Relaxed structures: SrTiO3

In SrTiO3, every Ti atom was replaced by Zr or Hf. Each began in the structure of SrTiO3, and the atoms and the lattice relaxed within its symmetry.

SrZrO3 (Pm-3m), unstable to distortion according to a learned potential, relaxed in LDA (VASP):
{"group": "Pm-3m", "cell": {"a": 4.103}, "sites": [["O", "3c", 0, 0.5, 0.5], ["Sr", "1a", 0, 0, 0], ["Zr", "1b", 0.5, 0.5, 0.5]]}

SrZrO3 (Pm-3m), held on the lattice of SrTiO3, relaxed in LDA (VASP):
{"group": "Pm-3m", "cell": {"a": 3.862}, "sites": [["O", "3c", 0, 0.5, 0.5], ["Sr", "1a", 0, 0, 0], ["Zr", "1b", 0.5, 0.5, 0.5]]}
